Relaxed structures: Mo2Si5C7

The amount of P in Mo2Si5C7 was varied, by putting it in place of one Si atom (site 4 of 5) in cells of 56 and 14 atoms. In each cell the atoms and the lattice relaxed.

Mo2Si5C7 (R3m), relaxed in HSE06:
{"group": "R3m", "cell": {"a": 3.091, "c": 55.406}, "sites": [["C", "3a", 0, 0, 0.1558], ["C", "3a", 0, 0, 0.2537], ["C", "3a", 0, 0, 0.3895], ["C", "3a", 0, 0, 0.5418], ["C", "3a", 0, 0, 0.6777], ["C", "3a", 0, 0, 0.7683], ["C", "3a", 0, 0, 0.9657], ["Mo", "3a", 0, 0, 0.1914], ["Mo", "3a", 0, 0, 0.8061], ["Si", "3a", 0, 0, 0], ["Si", "3a", 0, 0, 0.2881], ["Si", "3a", 0, 0, 0.424], ["Si", "3a", 0, 0, 0.5759], ["Si", "3a", 0, 0, 0.712]]}

P substituting for Si (site 4 of 5) in Mo2Si5C7 (R3m), 5% P, relaxed in r2SCAN:
{"group": "R3m", "cell": {"a": 6.18, "c": 55.775}, "sites": [["C", "3a", 0, 0, 0.1566], ["C", "3a", 0, 0, 0.2545], ["C", "3a", 0, 0, 0.389], ["C", "3a", 0, 0, 0.542], ["C", "3a", 0, 0, 0.6786], ["C", "3a", 0, 0, 0.7678], ["C", "3a", 0, 0, 0.9658], ["C", "9b", 0.0004, 0.5002, 0.6776], ["C", "9b", 0.0009, 0.5004, 0.2541], ["C", "9b", 0.0083, 0.5042, 0.1557], ["C", "9b", 0.0091, 0.5045, 0.3888], ["C", "9b", 0.1668, 0.3335, 0.1003], ["C", "9b", 0.167, 0.3339, 0.8762], ["C", "9b", 0.1674, 0.3348, 0.2995], ["Mo", "3a", 0, 0, 0.192], ["Mo", "3a", 0, 0, 0.8067], ["Mo", "9b", 0.0048, 0.5024, 0.8057], ["Mo", "9b", 0.169, 0.338, 0.5247], ["P", "3a", 0, 0, 0.7115], ["Si", "3a", 0, 0, 0.2883], ["Si", "3a", 0, 0, 0.4238], ["Si", "3a", 0, 0, 0.5757], ["Si", "3a", 0, 0, 0.9996], ["Si", "9b", 0.0003, 0.5001, 0.288], ["Si", "9b", 0.002, 0.501, 0.4245], ["Si", "9b", 0.0022, 0.5011, 0.9998], ["Si", "9b", 0.1667, 0.3335, 0.9097], ["Si", "9b", 0.1689, 0.3377, 0.0447]]}

P substituting for Si (site 4 of 5) in Mo2Si5C7 (R3m), 5% P, relaxed in PBEsol:
{"group": "R3m", "cell": {"a": 6.162, "c": 55.721}, "sites": [["C", "3a", 0, 0, 0.0342], ["C", "3a", 0, 0, 0.232], ["C", "3a", 0, 0, 0.3212], ["C", "3a", 0, 0, 0.4582], ["C", "3a", 0, 0, 0.6108], ["C", "3a", 0, 0, 0.7456], ["C", "3a", 0, 0, 0.8434], ["C", "9b", 0.0002, 0.5001, 0.2328], ["C", "9b", 0.0015, 0.5008, 0.0338], ["C", "9b", 0.1667, 0.3334, 0.7907], ["C", "9b", 0.1669, 0.3339, 0.6557], ["C", "9b", 0.1671, 0.3343, 0.0792], ["C", "9b", 0.1705, 0.341, 0.1777], ["C", "9b", 0.1714, 0.3429, 0.9444], ["Mo", "3a", 0, 0, 0.1936], ["Mo", "3a", 0, 0, 0.8081], ["Mo", "9b", 0.004, 0.502, 0.8088], ["Mo", "9b", 0.1694, 0.3387, 0.5278], ["P", "3a", 0, 0, 0.2884], ["Si", "3a", 0, 0, 0.0004], ["Si", "3a", 0, 0, 0.4243], ["Si", "3a", 0, 0, 0.5761], ["Si", "3a", 0, 0, 0.7117], ["Si", "9b", 0.0001, 0.5, 0.4238], ["Si", "9b", 0.0041, 0.502, 0.2885], ["Si", "9b", 0.1668, 0.3336, 0.0454], ["Si", "9b", 0.1676, 0.3352, 0.9088], ["Si", "9b", 0.1677, 0.3354, 0.3334]]}

P substituting for Si (site 4 of 5) in Mo2Si5C7 (R3m), 5% P, relaxed in HSE06:
{"group": "R3m", "cell": {"a": 6.159, "c": 55.563}, "sites": [["C", "3a", 0, 0, 0.1569], ["C", "3a", 0, 0, 0.2545], ["C", "3a", 0, 0, 0.3891], ["C", "3a", 0, 0, 0.5411], ["C", "3a", 0, 0, 0.6788], ["C", "3a", 0, 0, 0.7683], ["C", "3a", 0, 0, 0.9657], ["C", "9b", 0.0006, 0.5003, 0.6776], ["C", "9b", 0.0016, 0.5008, 0.254], ["C", "9b", 0.0099, 0.5049, 0.389], ["C", "9b", 0.0153, 0.5077, 0.1555], ["C", "9b", 0.1668, 0.3337, 0.1004], ["C", "9b", 0.1675, 0.335, 0.2995], ["C", "9b", 0.1676, 0.3351, 0.8761], ["Mo", "3a", 0, 0, 0.1921], ["Mo", "3a", 0, 0, 0.8076], ["Mo", "9b", 0.0077, 0.5038, 0.8056], ["Mo", "9b", 0.1716, 0.3431, 0.5243], ["P", "3a", 0, 0, 0.7117], ["Si", "3a", 0, 0, 0.2883], ["Si", "3a", 0, 0, 0.4239], ["Si", "3a", 0, 0, 0.5751], ["Si", "3a", 0, 0, 0.9996], ["Si", "9b", 0.0006, 0.5003, 0.2879], ["Si", "9b", 0.002, 0.501, 0.9999], ["Si", "9b", 0.0027, 0.5013, 0.4247], ["Si", "9b", 0.1669, 0.3338, 0.9097], ["Si", "9b", 0.1687, 0.3374, 0.0449]]}

P substituting for Si (site 4 of 5) in Mo2Si5C7 (R3m), 20% P, relaxed in r2SCAN:
14
Lattice="1.538 2.6639 0 -1.538 2.6639 0 0 -1.776 18.6235" pbc="T T T"
C 0 3.552 0.646
P 0 3.552 2.432
C 0 1.776 3.021
Si 0 1.776 5.132
C 0 3.552 5.542
Mo 0 3.552 7.762
C 0 0 8.733
Mo 0 0 10.712
C 0 1.776 11.729
Si 0 1.776 13.588
C 0 0 14.241
Si 0 0 16.108
C 0 3.552 16.761
Si 0 3.552 18.612

P substituting for Si (site 4 of 5) in Mo2Si5C7 (R3m), 20% P, relaxed in PBEsol:
14
Lattice="1.5333 2.6557 0 -1.5333 2.6557 0 0 -1.7705 18.5912" pbc="T T T"
Si 0 0 -0.002
C 0 3.541 0.659
P 0 3.541 2.441
C 0 1.77 3.03
Si 0 1.77 5.112
C 0 3.541 5.545
Mo 0 3.541 7.731
C 0 0 8.704
Mo 0 0 10.679
C 0 1.77 11.697
Si 0 1.77 13.562
C 0 0 14.215
Si 0 0 16.084
C 0 3.541 16.738

P substituting for Si (site 4 of 5) in Mo2Si5C7 (R3m), 20% P, relaxed in HSE06:
14
Lattice="1.5307 2.6513 0 -1.5307 2.6513 0 0 -1.7676 18.5858" pbc="T T T"
C 0 3.535 0.652
P 0 3.535 2.431
C 0 1.768 3.015
Si 0 1.768 5.133
C 0 3.535 5.533
Mo 0 3.535 7.743
C 0 0 8.715
Mo 0 0 10.684
C 0 1.768 11.696
Si 0 1.768 13.556
C 0 0 14.211
Si 0 0 16.073
C 0 3.535 16.73
Si 0 3.535 18.575
